Relaxed structures: Ti3Nb2V2N7

Biaxial strain was applied to Ti3Nb2V2N7 in the (0001) plane. Positive strain is tensile. The atoms and the rest of the lattice relaxed, so that the only stress is the imposed one.

Ti3Nb2V2N7 (R3m), unstable to distortion according to a learned potential, relaxed in PBEsol (VASP):
{"group": "R3m", "cell": {"a": 2.979, "c": 51.408}, "sites": [["N", "3a", 0, 0, 0.0673], ["N", "3a", 0, 0, 0.213], ["N", "3a", 0, 0, 0.3566], ["N", "3a", 0, 0, 0.4996], ["N", "3a", 0, 0, 0.6453], ["N", "3a", 0, 0, 0.7859], ["N", "3a", 0, 0, 0.9321], ["Nb", "3a", 0, 0, 0.4268], ["Nb", "3a", 0, 0, 0.5725], ["Ti", "3a", 0, 0, 0.1426], ["Ti", "3a", 0, 0, 0.2886], ["Ti", "3a", 0, 0, 0.8566], ["V", "3a", 0, 0, 0.0008], ["V", "3a", 0, 0, 0.7123]]}

Ti3Nb2V2N7 (R3m), +0.75% biaxial strain in the (0001) plane, relaxed in r2SCAN (VASP):
{"group": "R3m", "cell": {"a": 3.02, "c": 51.542}, "sites": [["N", "3a", 0, 0, 0.0678], ["N", "3a", 0, 0, 0.214], ["N", "3a", 0, 0, 0.3548], ["N", "3a", 0, 0, 0.5004], ["N", "3a", 0, 0, 0.6433], ["N", "3a", 0, 0, 0.7871], ["N", "3a", 0, 0, 0.9327], ["Nb", "3a", 0, 0, 0.4275], ["Nb", "3a", 0, 0, 0.5733], ["Ti", "3a", 0, 0, 0.1433], ["Ti", "3a", 0, 0, 0.7114], ["Ti", "3a", 0, 0, 0.8576], ["V", "3a", 0, 0, 0.2879], ["V", "3a", 0, 0, 0.9989]]}

Ti3Nb2V2N7 (R3m), +0.75% biaxial strain in the (0001) plane, relaxed in PBEsol (VASP):
{"group": "R3m", "cell": {"a": 3.001, "c": 51.039}, "sites": [["N", "3a", 0, 0, 0.0679], ["N", "3a", 0, 0, 0.2142], ["N", "3a", 0, 0, 0.3546], ["N", "3a", 0, 0, 0.5004], ["N", "3a", 0, 0, 0.6433], ["N", "3a", 0, 0, 0.7869], ["N", "3a", 0, 0, 0.9327], ["Nb", "3a", 0, 0, 0.4275], ["Nb", "3a", 0, 0, 0.5733], ["Ti", "3a", 0, 0, 0.1433], ["Ti", "3a", 0, 0, 0.7114], ["Ti", "3a", 0, 0, 0.8575], ["V", "3a", 0, 0, 0.2877], ["V", "3a", 0, 0, 0.9991]]}

Ti3Nb2V2N7 (R3m), +1.5% biaxial strain in the (0001) plane, relaxed in r2SCAN (VASP):
{"group": "R3m", "cell": {"a": 3.043, "c": 51.174}, "sites": [["N", "3a", 0, 0, 0.0674], ["N", "3a", 0, 0, 0.213], ["N", "3a", 0, 0, 0.3567], ["N", "3a", 0, 0, 0.4995], ["N", "3a", 0, 0, 0.6452], ["N", "3a", 0, 0, 0.7859], ["N", "3a", 0, 0, 0.9322], ["Nb", "3a", 0, 0, 0.4268], ["Nb", "3a", 0, 0, 0.5725], ["Ti", "3a", 0, 0, 0.1422], ["Ti", "3a", 0, 0, 0.2885], ["Ti", "3a", 0, 0, 0.8568], ["V", "3a", 0, 0, 0.0015], ["V", "3a", 0, 0, 0.7117]]}

Ti3Nb2V2N7 (R3m), +1.5% biaxial strain in the (0001) plane, relaxed in PBEsol (VASP):
{"group": "R3m", "cell": {"a": 3.024, "c": 50.677}, "sites": [["N", "3a", 0, 0, 0.068], ["N", "3a", 0, 0, 0.2143], ["N", "3a", 0, 0, 0.3546], ["N", "3a", 0, 0, 0.5005], ["N", "3a", 0, 0, 0.6433], ["N", "3a", 0, 0, 0.7868], ["N", "3a", 0, 0, 0.9327], ["Nb", "3a", 0, 0, 0.4275], ["Nb", "3a", 0, 0, 0.5734], ["Ti", "3a", 0, 0, 0.1433], ["Ti", "3a", 0, 0, 0.7114], ["Ti", "3a", 0, 0, 0.8576], ["V", "3a", 0, 0, 0.2878], ["V", "3a", 0, 0, 0.9989]]}

Ti3Nb2V2N7 (R3m), +2.25% biaxial strain in the (0001) plane, relaxed in r2SCAN (VASP):
{"group": "R3m", "cell": {"a": 3.065, "c": 50.823}, "sites": [["N", "3a", 0, 0, 0.0677], ["N", "3a", 0, 0, 0.2132], ["N", "3a", 0, 0, 0.3567], ["N", "3a", 0, 0, 0.4996], ["N", "3a", 0, 0, 0.6452], ["N", "3a", 0, 0, 0.786], ["N", "3a", 0, 0, 0.9322], ["Nb", "3a", 0, 0, 0.4271], ["Nb", "3a", 0, 0, 0.5728], ["Ti", "3a", 0, 0, 0.1418], ["Ti", "3a", 0, 0, 0.288], ["Ti", "3a", 0, 0, 0.8569], ["V", "3a", 0, 0, 0.0027], ["V", "3a", 0, 0, 0.7101]]}

Ti3Nb2V2N7 (R3m), +2.25% biaxial strain in the (0001) plane, relaxed in PBEsol (VASP):
{"group": "R3m", "cell": {"a": 3.046, "c": 50.319}, "sites": [["N", "3a", 0, 0, 0.068], ["N", "3a", 0, 0, 0.2144], ["N", "3a", 0, 0, 0.3546], ["N", "3a", 0, 0, 0.5005], ["N", "3a", 0, 0, 0.6432], ["N", "3a", 0, 0, 0.7867], ["N", "3a", 0, 0, 0.9326], ["Nb", "3a", 0, 0, 0.4275], ["Nb", "3a", 0, 0, 0.5734], ["Ti", "3a", 0, 0, 0.1432], ["Ti", "3a", 0, 0, 0.7115], ["Ti", "3a", 0, 0, 0.8577], ["V", "3a", 0, 0, 0.288], ["V", "3a", 0, 0, 0.9987]]}

Ti3Nb2V2N7 (R3m), +2.25% biaxial strain in the (0001) plane, other dimensions held, relaxed in r2SCAN (VASP):
{"group": "R3m", "cell": {"a": 3.065, "c": 51.917}, "sites": [["N", "3a", 0, 0, 0.0676], ["N", "3a", 0, 0, 0.2131], ["N", "3a", 0, 0, 0.3567], ["N", "3a", 0, 0, 0.4995], ["N", "3a", 0, 0, 0.6452], ["N", "3a", 0, 0, 0.786], ["N", "3a", 0, 0, 0.9322], ["Nb", "3a", 0, 0, 0.4269], ["Nb", "3a", 0, 0, 0.5726], ["Ti", "3a", 0, 0, 0.1421], ["Ti", "3a", 0, 0, 0.2882], ["Ti", "3a", 0, 0, 0.8568], ["V", "3a", 0, 0, 0.002], ["V", "3a", 0, 0, 0.7111]]}

Ti3Nb2V2N7 (R3m), +2.25% biaxial strain in the (0001) plane, other dimensions held, relaxed in PBEsol (VASP):
{"group": "R3m", "cell": {"a": 3.046, "c": 51.409}, "sites": [["N", "3a", 0, 0, 0.0681], ["N", "3a", 0, 0, 0.2144], ["N", "3a", 0, 0, 0.3547], ["N", "3a", 0, 0, 0.5005], ["N", "3a", 0, 0, 0.6432], ["N", "3a", 0, 0, 0.7868], ["N", "3a", 0, 0, 0.9325], ["Nb", "3a", 0, 0, 0.4275], ["Nb", "3a", 0, 0, 0.5733], ["Ti", "3a", 0, 0, 0.1433], ["Ti", "3a", 0, 0, 0.7115], ["Ti", "3a", 0, 0, 0.8576], ["V", "3a", 0, 0, 0.2877], ["V", "3a", 0, 0, 0.999]]}
